Relaxed structures: TiV5

Films of TiV5 with (100) faces were cut to different thicknesses. Each has the bulk's composition, and bare surfaces. Indices refer to the conventional cell of the ordered crystal (C2/m). On the cubic axes of the simpler crystal in which Ti and V aren't told apart, (100) is of the type {110}. The in-plane lattice was held at the bulk's, and all atoms relaxed.

TiV5 (Cmmm), relaxed in r2SCAN:
{"group": "Cmmm", "cell": {"a": 4.352, "b": 12.65, "c": 3.024}, "sites": [["Ti", "2a", 0, 0, 0], ["V", "2c", 0, 0.5, 0.5], ["V", "4i", 0, 0.3348, 0], ["V", "4j", 0, 0.1781, 0.5]]}

TiV5 (Cmmm), relaxed in r2SCAN+D3(BJ):
{"group": "Cmmm", "cell": {"a": 4.321, "b": 12.557, "c": 3.004}, "sites": [["Ti", "2a", 0, 0, 0], ["V", "2c", 0, 0.5, 0.5], ["V", "4i", 0, 0.3349, 0], ["V", "4j", 0, 0.1776, 0.5]]}

The (100) surface of TiV5 (Cmmm), 4.3 Å film, relaxed in r2SCAN:
12
Lattice="12.6629 0 0 0 3.0243 0 0 0 15.1453" pbc="T T F"
V 0 1.497 6.511
V 1.892 3.009 6.468
Ti 6.331 3.009 6.471
V 10.771 3.009 6.468
V 4.153 1.497 6.923
V 8.51 1.497 6.923
V 2.178 1.497 8.222
V 10.485 1.497 8.222
V 6.331 1.497 8.634
Ti 0 3.009 8.674
V 4.44 3.009 8.677
V 8.223 3.009 8.677

The (100) surface of TiV5 (Cmmm), 4.3 Å film, relaxed in PBEsol:
12
Lattice="12.5698 0 0 0 2.9961 0 0 0 15.1453" pbc="T T F"
V 0 1.483 6.505
V 1.885 2.981 6.462
Ti 6.285 2.981 6.493
V 10.684 2.981 6.462
V 4.127 1.483 6.927
V 8.443 1.483 6.927
V 2.158 1.483 8.219
V 10.412 1.483 8.219
V 6.285 1.483 8.64
Ti 0 2.981 8.652
V 4.399 2.981 8.683
V 8.17 2.981 8.683

The (100) surface of TiV5 (Cmmm), 4.3 Å film, relaxed in r2SCAN+D3(BJ):
12
Lattice="12.5634 0 0 0 3.0028 0 0 0 15.1453" pbc="T T F"
V 0 1.487 6.498
V 1.882 2.988 6.459
Ti 6.282 2.988 6.461
V 10.681 2.988 6.459
V 4.119 1.487 6.915
V 8.444 1.487 6.915
V 2.163 1.487 8.23
V 10.401 1.487 8.23
V 6.282 1.487 8.647
Ti 0 2.988 8.684
V 4.399 2.988 8.686
V 8.164 2.988 8.686

The (100) surface of TiV5 (Cmmm), 6.4 Å film, relaxed in r2SCAN:
18
Lattice="12.6629 0 0 0 3.0243 0 0 0 17.2905" pbc="T T F"
V 0 1.492 6.526
Ti 6.331 3.004 6.506
V 4.06 1.492 6.64
V 8.603 1.492 6.64
V 2.074 3.004 6.616
V 10.589 3.004 6.616
V 2.151 1.492 8.645
V 6.331 1.492 8.645
V 10.512 1.492 8.645
Ti 0 3.004 8.645
V 4.236 3.004 8.645
V 8.427 3.004 8.645
V 4.06 1.492 10.65
V 8.603 1.492 10.65
V 2.074 3.004 10.674
V 10.589 3.004 10.674
V 0 1.492 10.764
Ti 6.331 3.004 10.784

The (100) surface of TiV5 (Cmmm), 6.4 Å film, relaxed in PBEsol:
18
Lattice="12.5698 0 0 0 2.9961 0 0 0 17.2905" pbc="T T F"
V 0 1.478 6.543
Ti 6.285 2.976 6.509
V 4.044 1.478 6.648
V 8.525 1.478 6.648
V 2.066 2.976 6.618
V 10.503 2.976 6.618
V 2.133 1.478 8.645
V 6.285 1.478 8.645
V 10.436 1.478 8.645
Ti 0 2.976 8.645
V 4.192 2.976 8.645
V 8.378 2.976 8.645
V 4.044 1.478 10.642
V 8.525 1.478 10.642
V 0 1.478 10.748
V 2.066 2.976 10.673
V 10.503 2.976 10.673
Ti 6.285 2.976 10.782

The (100) surface of TiV5 (Cmmm), 6.4 Å film, relaxed in r2SCAN+D3(BJ):
18
Lattice="12.5634 0 0 0 3.0028 0 0 0 17.2905" pbc="T T F"
V 0 1.482 6.517
Ti 6.282 2.983 6.496
V 4.027 1.482 6.616
V 8.536 1.482 6.616
V 2.067 2.983 6.603
V 10.496 2.983 6.603
V 2.144 1.482 8.645
V 6.282 1.482 8.645
V 10.42 1.482 8.645
Ti 0 2.983 8.645
V 4.202 2.983 8.645
V 8.361 2.983 8.645
V 4.027 1.482 10.675
V 8.536 1.482 10.675
V 2.067 2.983 10.687
V 10.496 2.983 10.687
V 0 1.482 10.774
Ti 6.282 2.983 10.795

The (100) surface of TiV5 (Cmmm), 8.6 Å film, relaxed in r2SCAN:
24
Lattice="12.6629 0 0 0 3.0243 0 0 0 19.4358" pbc="T T F"
Ti 6.331 2.999 6.386
V 3.969 1.487 6.641
V 8.694 1.487 6.641
V 0 1.487 6.682
V 1.995 2.999 6.709
V 10.667 2.999 6.709
V 6.331 1.487 8.409
V 4.236 2.999 8.556
V 8.427 2.999 8.556
V 2.173 1.487 8.722
V 10.49 1.487 8.722
Ti 0 2.999 8.826
Ti 6.331 2.999 10.609
V 4.158 1.487 10.714
V 8.504 1.487 10.714
V 2.096 2.999 10.88
V 10.567 2.999 10.88
V 0 1.487 11.027
V 4.336 2.999 12.727
V 8.327 2.999 12.727
V 2.362 1.487 12.795
V 6.331 1.487 12.754
V 10.301 1.487 12.795
Ti 0 2.999 13.05

The (100) surface of TiV5 (Cmmm), 8.6 Å film, relaxed in PBEsol:
24
Lattice="12.5698 0 0 0 2.9961 0 0 0 19.4358" pbc="T T F"
Ti 6.285 2.971 6.41
V 0 1.473 6.687
V 3.962 1.473 6.659
V 8.607 1.473 6.659
V 1.989 2.971 6.714
V 10.581 2.971 6.714
V 6.285 1.473 8.432
V 4.191 2.971 8.573
V 8.379 2.971 8.573
V 2.148 1.473 8.723
V 10.422 1.473 8.723
Ti 0 2.971 8.82
Ti 6.285 2.972 10.616
V 4.137 1.473 10.713
V 8.432 1.473 10.713
V 2.094 2.971 10.863
V 10.476 2.971 10.863
V 0 1.473 11.004
V 6.285 1.473 12.749
V 4.296 2.971 12.722
V 8.274 2.971 12.722
V 2.322 1.473 12.777
V 10.247 1.473 12.777
Ti 0 2.971 13.026

The (100) surface of TiV5 (Cmmm), 8.6 Å film, relaxed in r2SCAN+D3(BJ):
24
Lattice="12.5634 0 0 0 3.0028 0 0 0 19.4358" pbc="T T F"
Ti 6.282 2.978 6.378
V 3.945 1.477 6.626
V 8.618 1.477 6.626
V 0 1.477 6.666
V 1.986 2.978 6.694
V 10.578 2.978 6.694
V 6.282 1.477 8.419
V 4.203 2.978 8.562
V 8.361 2.978 8.562
V 2.159 1.477 8.728
V 10.404 1.477 8.728
Ti 0 2.978 8.822
Ti 6.282 2.978 10.614
V 4.123 1.477 10.708
V 8.441 1.477 10.708
V 2.079 2.978 10.873
V 10.484 2.978 10.873
V 0 1.477 11.017
V 4.296 2.978 12.742
V 8.267 2.978 12.742
V 2.336 1.477 12.81
V 6.282 1.477 12.769
V 10.227 1.477 12.81
Ti 0 2.978 13.057
